Relaxed structures: C8H16N2O8S2

Hydrostatic pressure was applied to C8H16N2O8S2. The atoms and the lattice relaxed at each pressure.

C8H16N2O8S2 (P-1), relaxed in r2SCAN+D3(BJ) (our DFT code):
{"group": "P-1", "cell": {"a": 5.234, "b": 6.473, "c": 10.252, "alpha": 88.13, "beta": 76.96, "gamma": 70.74}, "sites": [["C", "2i", 0.0492, 0.0063, 0.7225], ["C", "2i", 0.0695, 0.1938, 0.6324], ["C", "2i", 0.1339, 0.414, 0.0139], ["C", "2i", 0.3281, 0.8821, 0.7551], ["H", "2i", 0.0065, 0.1139, 0.3275], ["H", "2i", 0.123, 0.3128, 0.6837], ["H", "2i", 0.149, 0.7784, 0.1122], ["H", "2i", 0.1697, 0.0321, 0.0827], ["H", "2i", 0.233, 0.1283, 0.5431], ["H", "2i", 0.2618, 0.4608, 0.3943], ["H", "2i", 0.3644, 0.8644, 0.1738], ["H", "2i", 0.4946, 0.33, 0.1245], ["N", "2i", 0.1711, 0.9141, 0.1532], ["O", "2i", 0.2264, 0.232, 0.9522], ["O", "2i", 0.2373, 0.4752, 0.0994], ["O", "2i", 0.3076, 0.7632, 0.8597], ["O", "2i", 0.4539, 0.1121, 0.3158], ["S", "2i", 0.2593, 0.6653, 0.4155]]}

C8H16N2O8S2 (P-1), relaxed in rVV10 (VASP):
{"group": "P-1", "cell": {"a": 5.239, "b": 6.474, "c": 10.303, "alpha": 88.06, "beta": 76.35, "gamma": 71.2}, "sites": [["C", "2i", 0.0456, 0.0067, 0.7206], ["C", "2i", 0.0656, 0.1952, 0.6297], ["C", "2i", 0.1329, 0.4142, 0.014], ["C", "2i", 0.3262, 0.8829, 0.7509], ["H", "2i", 0.0122, 0.1142, 0.3286], ["H", "2i", 0.1194, 0.3158, 0.6804], ["H", "2i", 0.151, 0.7765, 0.113], ["H", "2i", 0.1738, 0.0317, 0.0817], ["H", "2i", 0.2295, 0.1303, 0.5394], ["H", "2i", 0.2649, 0.4591, 0.396], ["H", "2i", 0.3706, 0.8636, 0.1715], ["H", "2i", 0.4948, 0.3296, 0.1278], ["N", "2i", 0.1747, 0.9136, 0.153], ["O", "2i", 0.2277, 0.2302, 0.9512], ["O", "2i", 0.2351, 0.4754, 0.1012], ["O", "2i", 0.3065, 0.7617, 0.8567], ["O", "2i", 0.4523, 0.1109, 0.3221], ["S", "2i", 0.2657, 0.6642, 0.4165]]}

C8H16N2O8S2 (P-1), at 2 GPa, relaxed in r2SCAN+D3(BJ) (our DFT code) (doubtful: two programs disagree under rVV10):
{"group": "P-1", "cell": {"a": 5.155, "b": 6.264, "c": 9.915, "alpha": 88.66, "beta": 77.52, "gamma": 72.3}, "sites": [["C", "2i", 0.0387, 0.0045, 0.718], ["C", "2i", 0.0619, 0.1977, 0.6264], ["C", "2i", 0.1351, 0.4134, 0.0122], ["C", "2i", 0.317, 0.8815, 0.7518], ["H", "2i", 0.0181, 0.12, 0.3348], ["H", "2i", 0.1219, 0.3183, 0.6802], ["H", "2i", 0.1621, 0.7721, 0.1153], ["H", "2i", 0.1781, 0.0341, 0.0805], ["H", "2i", 0.2237, 0.1324, 0.5342], ["H", "2i", 0.2673, 0.4487, 0.3941], ["H", "2i", 0.3752, 0.8736, 0.1775], ["H", "2i", 0.4986, 0.6671, 0.8737], ["N", "2i", 0.1815, 0.9164, 0.1552], ["O", "2i", 0.228, 0.2316, 0.9438], ["O", "2i", 0.2394, 0.4722, 0.1037], ["O", "2i", 0.2983, 0.756, 0.8582], ["O", "2i", 0.4637, 0.1078, 0.3201], ["S", "2i", 0.2695, 0.6574, 0.4202]]}

C8H16N2O8S2 (P-1), at 2 GPa, relaxed in rVV10 (our DFT code) (doubtful: two programs disagree under rVV10):
{"group": "P-1", "cell": {"a": 5.183, "b": 6.305, "c": 10.023, "alpha": 88.63, "beta": 76.89, "gamma": 72.35}, "sites": [["C", "2i", 0.0378, 0.0056, 0.7173], ["C", "2i", 0.0604, 0.1992, 0.6261], ["C", "2i", 0.1341, 0.4129, 0.0128], ["C", "2i", 0.3173, 0.8822, 0.7492], ["H", "2i", 0.0193, 0.119, 0.3349], ["H", "2i", 0.1189, 0.321, 0.6793], ["H", "2i", 0.1646, 0.7706, 0.115], ["H", "2i", 0.1815, 0.0334, 0.0798], ["H", "2i", 0.2231, 0.1348, 0.5335], ["H", "2i", 0.2695, 0.4477, 0.3936], ["H", "2i", 0.3792, 0.8722, 0.1756], ["H", "2i", 0.4986, 0.6677, 0.8706], ["N", "2i", 0.1839, 0.9156, 0.1547], ["O", "2i", 0.2278, 0.2293, 0.9447], ["O", "2i", 0.2376, 0.4725, 0.1041], ["O", "2i", 0.2982, 0.7557, 0.8556], ["O", "2i", 0.4613, 0.1068, 0.3233], ["S", "2i", 0.2722, 0.6565, 0.42]]}

C8H16N2O8S2 (P-1), at 4 GPa, relaxed in r2SCAN+D3(BJ) (our DFT code):
{"group": "P-1", "cell": {"a": 5.097, "b": 6.09, "c": 9.724, "alpha": 88.81, "beta": 77.51, "gamma": 73.66}, "sites": [["C", "2i", 0.0292, 0.0011, 0.7167], ["C", "2i", 0.0547, 0.1984, 0.6229], ["C", "2i", 0.1346, 0.4122, 0.0112], ["C", "2i", 0.308, 0.8803, 0.75], ["H", "2i", 0.0293, 0.1285, 0.3358], ["H", "2i", 0.1211, 0.3211, 0.6767], ["H", "2i", 0.1708, 0.7671, 0.1172], ["H", "2i", 0.1865, 0.0347, 0.0761], ["H", "2i", 0.2149, 0.1326, 0.5285], ["H", "2i", 0.2706, 0.4417, 0.3935], ["H", "2i", 0.3848, 0.8795, 0.1772], ["H", "2i", 0.4952, 0.6662, 0.8727], ["N", "2i", 0.1903, 0.9183, 0.1546], ["O", "2i", 0.2282, 0.232, 0.9366], ["O", "2i", 0.2381, 0.4665, 0.1076], ["O", "2i", 0.2926, 0.7515, 0.8586], ["O", "2i", 0.4728, 0.104, 0.3239], ["S", "2i", 0.278, 0.6541, 0.4218]]}

C8H16N2O8S2 (P-1), at 4 GPa, relaxed in rVV10 (our DFT code):
{"group": "P-1", "cell": {"a": 5.128, "b": 6.143, "c": 9.807, "alpha": 88.79, "beta": 77.1, "gamma": 73.66}, "sites": [["C", "2i", 0.0294, 0.0032, 0.7157], ["C", "2i", 0.0544, 0.2011, 0.6227], ["C", "2i", 0.134, 0.4123, 0.0115], ["C", "2i", 0.3086, 0.8817, 0.7478], ["H", "2i", 0.0295, 0.1256, 0.3371], ["H", "2i", 0.1181, 0.3247, 0.6768], ["H", "2i", 0.172, 0.7665, 0.1166], ["H", "2i", 0.1888, 0.0344, 0.0762], ["H", "2i", 0.2158, 0.1368, 0.5281], ["H", "2i", 0.2732, 0.4404, 0.3932], ["H", "2i", 0.3876, 0.8776, 0.1761], ["H", "2i", 0.4951, 0.6665, 0.8705], ["N", "2i", 0.1916, 0.9173, 0.1546], ["O", "2i", 0.228, 0.2299, 0.9379], ["O", "2i", 0.2376, 0.4678, 0.1077], ["O", "2i", 0.2925, 0.7513, 0.8562], ["O", "2i", 0.4703, 0.1029, 0.3265], ["S", "2i", 0.28, 0.6528, 0.4219]]}

C8H16N2O8S2 (P-1), at 6 GPa, relaxed in r2SCAN+D3(BJ) (our DFT code):
{"group": "P-1", "cell": {"a": 5.058, "b": 5.954, "c": 9.569, "alpha": 88.97, "beta": 77.56, "gamma": 74.79}, "sites": [["C", "2i", 0.0233, 0.998, 0.7157], ["C", "2i", 0.0499, 0.1991, 0.6205], ["C", "2i", 0.1343, 0.4114, 0.0101], ["C", "2i", 0.3023, 0.8795, 0.7485], ["H", "2i", 0.0367, 0.1356, 0.3369], ["H", "2i", 0.1203, 0.3238, 0.6749], ["H", "2i", 0.1745, 0.7647, 0.1184], ["H", "2i", 0.1923, 0.0363, 0.0728], ["H", "2i", 0.209, 0.1331, 0.5246], ["H", "2i", 0.2725, 0.4362, 0.3921], ["H", "2i", 0.3898, 0.8844, 0.1774], ["H", "2i", 0.4943, 0.6659, 0.8717], ["N", "2i", 0.1951, 0.9207, 0.1542], ["O", "2i", 0.2278, 0.2323, 0.9308], ["O", "2i", 0.2371, 0.4617, 0.1107], ["O", "2i", 0.2899, 0.7481, 0.8589], ["O", "2i", 0.4793, 0.1009, 0.3272], ["S", "2i", 0.2834, 0.6518, 0.4224]]}

C8H16N2O8S2 (P-1), at 6 GPa, relaxed in rVV10 (VASP):
{"group": "P-1", "cell": {"a": 5.087, "b": 5.986, "c": 9.636, "alpha": 88.88, "beta": 77.05, "gamma": 74.93}, "sites": [["C", "2i", 0.0216, 0.999, 0.7151], ["C", "2i", 0.0472, 0.2012, 0.6199], ["C", "2i", 0.1334, 0.4114, 0.0102], ["C", "2i", 0.3012, 0.881, 0.7465], ["H", "2i", 0.0393, 0.1345, 0.3369], ["H", "2i", 0.1167, 0.3269, 0.6739], ["H", "2i", 0.1772, 0.7631, 0.118], ["H", "2i", 0.1952, 0.0349, 0.0713], ["H", "2i", 0.2068, 0.1364, 0.5234], ["H", "2i", 0.2747, 0.4351, 0.3923], ["H", "2i", 0.3942, 0.8834, 0.1748], ["H", "2i", 0.4951, 0.6658, 0.8698], ["N", "2i", 0.1979, 0.9197, 0.1532], ["O", "2i", 0.2285, 0.2309, 0.9303], ["O", "2i", 0.236, 0.4618, 0.1113], ["O", "2i", 0.2898, 0.7476, 0.8574], ["O", "2i", 0.4782, 0.0984, 0.3306], ["S", "2i", 0.2874, 0.6506, 0.4221]]}
